MgNi2AuN (P4/mmm)

The starting structure is a calculated one from the Alexandria database (agm001642380).

Method
r2SCAN: meta-GGA DFT (our DFT code), gave the structure
PBEsol: plane-wave DFT (our DFT code), relaxed for itself
MACE-MPA-0: machine-learned potential, relaxed for itself
mBEEF: meta-GGA DFT (VASP), at the r2SCAN geometry

Computing times, on virtual CPUs of a shared AMD EPYC server
Method | k-points | One run
r2SCAN (our DFT code) | 10×10×9 | 40 s on 1 CPU
PBEsol (our DFT code) | 10×10×9 | 36 s on 2 CPUs
mBEEF (VASP) | 10×10×9 | not given
r2SCAN+rVV10 (our DFT code) | 10×10×9 | 25 s on 1 CPU
HSE06 (our DFT code) | 10×10×9 | 39 s on 6 CPUs
MACE-MPA-0 | n/a | under 1 s on 1 CPU
PBEsol+DMFT (w2dynamics) | 10×10×8 | not given
One run is the wall time to compute the 5-atom cell from scratch, at fixed geometry with those k-points, plus any analysis of its bands, orbitals and charges, which differs between methods. DMFT's k-points and times are for primitive cells, which can have fewer atoms, and one run covers its bands and all the iterations of its loop.

The properties listed below are for a state with no moment on Ni. mBEEF is a meta-GGA that was fitted to molecules, solids and adsorption together. The density of states is a broadened average over interpolated bands, and can be 20% or more from the value at the Fermi level itself.

Structure
The crystal is tetragonal (P4/mmm). Its primitive cell in POSCAR format:
MgNi2AuN
1.0
3.8101 0 0
0 3.8101 0
0 0 4.1369
N Mg Ni Au
1 1 2 1
Direct
0 0 0.5
0 0 0
0 0.5 0.5
0.5 0 0.5
0.5 0.5 0

Properties
Property | r2SCAN | PBEsol | MACE-MPA-0 | mBEEF
Formation energy (eV/atom) | −0.248 | −0.257 | −0.219 | n/a
Bulk modulus (GPa) | n/a | 171 | 127 | n/a
Density of states within 0.4 eV of E_F (states/eV per atom) | 0.61 | 0.67 | n/a | 0.56
Shear modulus (GPa) | n/a | 59 | 53 | n/a

The hybrid HSE06 in our DFT code disagrees on the density of states within 0.4 eV of E_F, giving 0.36 states/eV per atom.

Stability
At 0 K, PBEsol finds no imaginary vibration at the zone centre.